Relaxed structures: CsCOF3

The amount of Al in CsCOF3 was varied, by putting it in place of one C atom in cells of 48 and 24 atoms. In each cell the atoms and the lattice relaxed.

CsCOF3 (P21/c), relaxed in HSE06:
{"group": "P2_1/c", "cell": {"a": 6.051, "b": 7.912, "c": 9.611, "beta": 91.14}, "sites": [["C", "4e", 0.242, 0.7063, 0.069], ["Cs", "4e", 0.2178, 0.1579, 0.1772], ["F", "4e", 0.2604, 0.6289, 0.94], ["F", "4e", 0.2768, 0.572, 0.1619], ["F", "4e", 0.4454, 0.7058, 0.5814], ["O", "4e", 0.0758, 0.7081, 0.587]]}

CsCOF3 (P21/c), relaxed in PBEsol:
{"group": "P2_1/c", "cell": {"a": 5.925, "b": 7.786, "c": 9.486, "beta": 91.13}, "sites": [["C", "4e", 0.2384, 0.7078, 0.0693], ["Cs", "4e", 0.2234, 0.1581, 0.1777], ["F", "4e", 0.2591, 0.6279, 0.9373], ["F", "4e", 0.2754, 0.5698, 0.1648], ["F", "4e", 0.4498, 0.7017, 0.5821], ["O", "4e", 0.0683, 0.705, 0.5873]]}

CsCOF3 (P21/c), relaxed in r2SCAN:
{"group": "P2_1/c", "cell": {"a": 5.921, "b": 7.749, "c": 9.503, "beta": 90.73}, "sites": [["C", "4e", 0.2398, 0.7051, 0.0665], ["Cs", "4e", 0.2288, 0.1578, 0.1801], ["F", "4e", 0.2653, 0.623, 0.936], ["F", "4e", 0.275, 0.5682, 0.1632], ["F", "4e", 0.45, 0.7035, 0.5798], ["O", "4e", 0.0694, 0.708, 0.5824]]}

Al substituting for C in CsCOF3 (P21/c), 12.5% Al, spin-polarized, relaxed in HSE06:
48
Lattice="-6.02 7.873 0.0139 -6.1775 -7.9957 0.01 5.9561 0.0617 9.6578" pbc="T T T"
F -7.715 -4.982 0.59
Al -4.536 -2.518 0.606
F -7.598 2.832 0.585
C -4.541 5.548 0.674
F -9.491 -1.757 0.781
F -3.15 -1.575 0.754
O -5.549 6.226 0.844
O -5.972 -1.523 0.951
F -4.344 4.497 1.588
Cs -4.881 -6.757 1.791
F -4.542 -3.71 1.781
Cs -4.749 1.315 1.761
Cs -1.376 -2.728 3.092
Cs -7.609 -2.808 3.238
F -1.771 0.564 3.343
F -7.778 0.484 3.351
O -6.601 2.258 4.023
F -2.816 -5.634 4.083
F -2.794 2.345 4.079
O -0.556 2.29 4.072
F -4.643 -1.141 4.18
C -7.599 1.568 4.216
C -1.576 1.628 4.228
F 1.605 -0.97 4.258
C -4.75 -1.716 5.442
C 1.372 -1.588 5.486
F -7.713 0.98 5.474
F -1.752 1.031 5.471
F -3.519 -2.408 5.553
O 0.338 -2.241 5.583
O -5.754 -2.385 5.659
F -3.445 5.565 5.689
F -4.534 -0.627 6.297
F 1.53 -0.534 6.394
Cs 1.261 2.713 6.544
Cs -4.864 2.699 6.574
Cs -1.567 -1.269 7.824
Cs -1.328 6.724 7.97
F -1.827 -4.524 8.104
F -1.679 3.342 8.111
F 1.32 -3.021 8.695
O -0.541 1.56 8.831
O -0.645 -6.263 8.861
F -2.777 1.622 8.885
F 3.295 1.75 8.92
C -1.642 -5.569 9.023
C -1.527 2.272 9
F 1.539 4.971 9.103

Al substituting for C in CsCOF3 (P21/c), 12.5% Al, spin-polarized, relaxed in PBEsol:
48
Lattice="-5.7922 7.6619 0.0546 -6.0894 -7.8918 -0.0511 5.8168 0.1769 9.5692" pbc="T T T"
F -7.501 -4.894 0.525
Al -4.544 -2.395 0.536
F -9.274 -1.804 0.694
F -3.136 -1.467 0.712
F -7.343 2.538 0.702
C -4.439 5.402 0.681
O -5.978 -1.413 0.908
O -5.44 6.091 0.869
F -4.222 4.341 1.608
Cs -4.766 -6.651 1.72
F -4.559 -3.622 1.697
Cs -4.556 1.224 1.829
Cs -1.427 -2.648 3.028
Cs -7.402 -2.74 3.086
F -7.555 0.428 3.359
F -1.681 0.559 3.361
F -2.839 -5.428 3.967
O -6.372 2.217 4.048
O -0.438 2.312 4.045
F -2.699 2.398 4.038
F -4.488 -1.161 4.069
F 1.618 -0.912 4.129
C -7.389 1.543 4.213
C -1.469 1.667 4.22
O 0.317 -2.191 5.449
C -4.643 -1.72 5.355
C 1.353 -1.535 5.368
F -3.405 -2.44 5.503
F -7.576 0.979 5.495
F -1.667 1.107 5.498
O -5.665 -2.371 5.562
F -3.217 5.401 5.638
F -4.416 -0.606 6.204
F 1.502 -0.464 6.286
Cs -4.642 2.651 6.528
Cs 1.306 2.685 6.523
Cs -1.543 -1.268 7.695
F -1.816 -4.395 7.915
Cs -1.269 6.642 7.899
F -1.531 3.251 8.136
F 1.22 -2.802 8.527
O -0.6 -6.123 8.711
O -0.409 1.421 8.801
F -2.669 1.499 8.837
C -1.596 -5.42 8.879
F 3.231 1.786 8.894
C -1.4 2.137 8.994
F 1.475 4.92 9.008

Al substituting for C in CsCOF3 (P21/c), 12.5% Al, spin-polarized, relaxed in r2SCAN:
48
Lattice="-5.7845 7.6799 0.0107 -6.0294 -7.871 -0.0271 5.8004 0.1154 9.6234" pbc="T T T"
Al -4.456 -2.424 0.546
F -7.473 -4.868 0.581
C -4.407 5.385 0.616
F -9.187 -1.797 0.683
F -7.355 2.705 0.663
F -3.101 -1.441 0.756
O -5.409 6.066 0.777
O -5.922 -1.478 0.892
F -4.206 4.33 1.55
F -4.456 -3.646 1.693
Cs -4.667 -6.679 1.762
Cs -4.513 1.238 1.804
Cs -1.412 -2.694 3.033
Cs -7.408 -2.788 3.109
F -7.514 0.393 3.37
F -1.66 0.489 3.417
F -2.799 -5.482 4.02
F -4.449 -1.187 4.03
O -6.333 2.172 4.066
F -2.682 2.328 4.065
O -0.428 2.251 4.069
F 1.6 -0.942 4.174
C -7.347 1.505 4.225
C -1.449 1.606 4.253
C -4.604 -1.713 5.327
C 1.338 -1.56 5.414
O -5.618 -2.36 5.549
F -3.366 -2.42 5.495
O 0.309 -2.214 5.5
F -7.543 0.939 5.502
F -1.645 1.066 5.54
F -3.225 5.399 5.638
F -4.383 -0.58 6.146
F 1.491 -0.487 6.325
Cs -4.585 2.621 6.553
Cs 1.329 2.677 6.564
Cs -1.556 -1.241 7.738
Cs -1.313 6.602 7.878
F -1.753 -4.395 8.034
F -1.575 3.315 8.145
F 1.328 -2.826 8.578
O -0.564 -6.134 8.825
O -0.433 1.509 8.844
F -2.687 1.565 8.882
F 3.213 1.758 8.934
C -1.556 -5.435 8.98
C -1.418 2.216 9.02
F 1.528 4.839 9.006

Al substituting for C in CsCOF3 (P21/c), 12.5% Al, spin-polarized, relaxed in r2SCAN+D4:
48
Lattice="-5.7265 7.6145 0.0164 -6.0041 -7.8308 -0.0313 5.7585 0.1338 9.5917" pbc="T T T"
Al -4.44 -2.406 0.54
F -7.422 -4.826 0.571
C -4.369 5.332 0.615
F -9.122 -1.812 0.66
F -3.087 -1.421 0.743
F -7.288 2.669 0.679
O -5.368 6.017 0.773
O -5.904 -1.461 0.889
F -4.164 4.29 1.564
F -4.432 -3.626 1.69
Cs -4.637 -6.646 1.752
Cs -4.471 1.223 1.808
Cs -1.415 -2.678 3.013
Cs -7.365 -2.78 3.09
F -7.461 0.373 3.359
F -1.646 0.473 3.422
F -2.801 -5.438 4.007
F -4.419 -1.19 3.997
O -6.277 2.145 4.068
O -0.406 2.235 4.058
F -2.66 2.32 4.058
F 1.59 -0.921 4.155
C -7.294 1.48 4.22
C -1.429 1.595 4.249
C -4.576 -1.709 5.296
C 1.325 -1.545 5.391
O -5.591 -2.352 5.522
F -3.34 -2.418 5.469
O 0.295 -2.2 5.47
F -7.497 0.909 5.493
F -1.624 1.067 5.54
F -3.181 5.348 5.621
F -4.351 -0.571 6.109
F 1.473 -0.477 6.308
Cs -4.539 2.59 6.538
Cs 1.329 2.662 6.55
Cs -1.554 -1.234 7.704
Cs -1.297 6.558 7.85
F -1.757 -4.363 7.988
F -1.558 3.3 8.13
F 1.299 -2.797 8.543
O -0.564 -6.092 8.795
O -0.415 1.491 8.821
C -1.555 -5.391 8.947
F -2.668 1.55 8.868
F 3.189 1.762 8.921
C -1.398 2.199 9.002
F 1.515 4.786 8.982
